Relaxed structures: BaLaAuTe3

One point defect at a time was put into BaLaAuTe3: La vacancy; La-on-Au antisite. The perfect cell has 36 atoms. Its lattice was held, and the atoms relaxed.

A neutral La vacancy in BaLaAuTe3 (Cmcm), 36-atom cell, relaxed in r2SCAN:
{"group": "C2/m", "cell": {"a": 15.181, "b": 13.763, "c": 11.865, "beta": 90.0}, "sites": [["Au", "4i", 0.0357, 0.5, 0.251], ["Au", "8j", 0.0357, 0.1727, 0.2489], ["Ba", "4i", 0.2361, 0, 0.2365], ["Ba", "8j", 0.2439, 0.1615, 0.7489], ["La", "2c", 0, 0, 0.5], ["La", "4g", 0, 0.3324, 0], ["La", "4h", 0, 0.3345, 0.5], ["Te", "4i", 0.0566, 0, 0.7664], ["Te", "4i", 0.1447, 0.5, 0.0634], ["Te", "4i", 0.1447, 0.5, 0.4382], ["Te", "8j", 0.0779, 0.3362, 0.7493], ["Te", "8j", 0.1448, 0.1679, 0.4395], ["Te", "8j", 0.1525, 0.1819, 0.0655]]}

A neutral La vacancy in BaLaAuTe3 (Cmcm), 36-atom cell, relaxed in PBEsol:
{"group": "C2/m", "cell": {"a": 14.848, "b": 13.528, "c": 11.632, "beta": 90.0}, "sites": [["Au", "4i", 0.0374, 0.5, 0.2514], ["Au", "8j", 0.0372, 0.1771, 0.2492], ["Ba", "4i", 0.233, 0, 0.2341], ["Ba", "8j", 0.2408, 0.16, 0.7469], ["La", "2c", 0, 0, 0.5], ["La", "4g", 0, 0.3343, 0], ["La", "4h", 0, 0.3344, 0.5], ["Te", "4i", 0.0516, 0, 0.7728], ["Te", "4i", 0.148, 0.5, 0.441], ["Te", "4i", 0.1491, 0.5, 0.0626], ["Te", "8j", 0.0796, 0.3382, 0.7495], ["Te", "8j", 0.1481, 0.168, 0.4407], ["Te", "8j", 0.1576, 0.186, 0.0618]]}

A neutral La-on-Au antisite in BaLaAuTe3 (Cmcm), 36-atom cell, spin-polarized, relaxed in r2SCAN:
{"group": "Amm2", "cell": {"a": 11.865, "b": 13.763, "c": 15.181}, "sites": [["Au", "2a", 0, 0, 0.8654], ["Au", "4d", 0, 0.1634, 0.3648], ["Au", "4e", 0.5, 0.1618, 0.2959], ["Ba", "2a", 0, 0, 0.5821], ["Ba", "2b", 0.5, 0, 0.0951], ["Ba", "4d", 0, 0.1665, 0.0751], ["Ba", "4e", 0.5, 0.1618, 0.5914], ["La", "2b", 0.5, 0, 0.8185], ["La", "4c", 0.2489, 0, 0.3318], ["La", "8f", 0.2454, 0.1741, 0.833], ["Te", "2a", 0, 0, 0.25], ["Te", "2b", 0.5, 0, 0.4108], ["Te", "4c", 0.1921, 0, 0.9714], ["Te", "4c", 0.2984, 0, 0.6865], ["Te", "4d", 0, 0.1691, 0.7532], ["Te", "4e", 0.5, 0.1863, 0.9247], ["Te", "8f", 0.1853, 0.1639, 0.4767], ["Te", "8f", 0.3119, 0.1664, 0.1875]]}

A neutral La-on-Au antisite in BaLaAuTe3 (Cmcm), 36-atom cell, spin-polarized, relaxed in PBEsol:
{"group": "Amm2", "cell": {"a": 11.632, "b": 13.528, "c": 14.848}, "sites": [["Au", "2a", 0, 0, 0.8637], ["Au", "4d", 0, 0.1653, 0.3646], ["Au", "4e", 0.5, 0.1614, 0.2973], ["Ba", "2a", 0, 0, 0.5811], ["Ba", "2b", 0.5, 0, 0.0948], ["Ba", "4d", 0, 0.1661, 0.0749], ["Ba", "4e", 0.5, 0.1634, 0.5915], ["La", "2b", 0.5, 0, 0.81], ["La", "4c", 0.2493, 0, 0.3318], ["La", "8f", 0.2443, 0.1751, 0.8344], ["Te", "2a", 0, 0, 0.25], ["Te", "2b", 0.5, 0, 0.4133], ["Te", "4c", 0.1921, 0, 0.9743], ["Te", "4c", 0.2924, 0, 0.6846], ["Te", "4d", 0, 0.1688, 0.7514], ["Te", "4e", 0.5, 0.1834, 0.9241], ["Te", "8f", 0.1867, 0.1633, 0.4801], ["Te", "8f", 0.3113, 0.1667, 0.185]]}
